Crystal record: ScMn6Ge6 (P6/mmm)

The starting structure is Materials Project mp-19936.

VASP relaxed the atoms and the lattice in PBE, with PBE PAW potentials (Sc_sv, Mn_pv, Ge_d), a 520 eV cutoff, Gaussian smearing of 0.1 eV and 6×6×3 k-points along the computed cell's own vectors. The spins are collinear and spin–orbit coupling is left out, so no moment has an orbital part. An atom's moment is the part within a sphere round it, so the atoms' moments needn't add up to the cell's. In a test, such moments on V to Ni lay typically 0.2 to 0.4 μB from measured ordered moments. In a test, a search of spin orders like the one below ended with antiparallel spins for three in four known antiferromagnets, and with parallel ones for seven in eight ferromagnets.

Computing times, on virtual CPUs of a shared Intel Xeon server
Method | k-points | Work | Runs | Total CPU time
PBE (VASP) | 6×6×3 | 1 cell of 13 atoms, relaxed | 5 | 3.5 h
A total includes any relaxation, mostly from another method's geometry, and further runs for band edges, spin states, other properties or references, whose cells and meshes can differ.

The PBE formation energy is against the pure elements, each relaxed by the same method, and has no fitted corrections. In a test on known compounds, such values lay typically 0.05 eV per atom from measured enthalpies, and over 0.18 in one case of ten. It doesn't show whether the crystal is stable against other compounds.

Property | Method and value
Net spin moment of the 13-atom cell | PBE gives 11.74 μB
Formation energy | PBE gives −0.306 eV/atom
Volume | PBE gives 14.19 Å³ per atom

In PBE the state given has parallel spins, and no gap or one of under 0.1 eV. Its spins started with sizes of 4 μB on Mn. The crystal was first relaxed from a start with parallel spins, and two other patterns of signs were then tried at that geometry. The first state is the one given. The nearest other had antiparallel spins that cancel, and lay 30 meV per atom of Mn above it. An order that wasn't tried may lie lower. The relaxation kept the symmetry of the atoms and their starting spins. Any distortions of under 0.02 Å were then averaged out.

The crystal is hexagonal (P6/mmm). Its 13-atom cell in fractional coordinates:
a, b, c = 5.126, 5.126, 8.106 Å; α, β, γ = 90°, 90°, 120°
Sc 0 0 0.5
Mn 0.5 0.5 0.2505
Mn 0 0.5 0.2505
Mn 0.5 0 0.7495
Mn 0.5 0.5 0.7495
Mn 0 0.5 0.7495
Mn 0.5 0 0.2505
Ge 0 0 0.8386
Ge 0.3333 0.6667 0.5
Ge 0.6667 0.3333 0.5
Ge 0.3333 0.6667 0
Ge 0.6667 0.3333 0
Ge 0 0 0.1614

Spin moments in μB, in the same order of atoms:
PBE: −0.26 2.11 2.11 2.11 2.11 2.11 2.11 −0.10 −0.09 −0.09 −0.10 −0.10 −0.10

The measured lattice constant a is 5.161 Å (Mazet et al., 1999; the middle of 3 reports), while PBE gives 5.126 Å. The measured lattice constant c is 8.076 Å (Mazet et al., 1999; the middle of 3 reports), while PBE gives 8.106 Å. The measured ordered moment of Mn is 1.94 μB at 300 K (Mazet, 2000; one of 2 reports; it includes the orbital moment), while PBE gives 2.11 μB.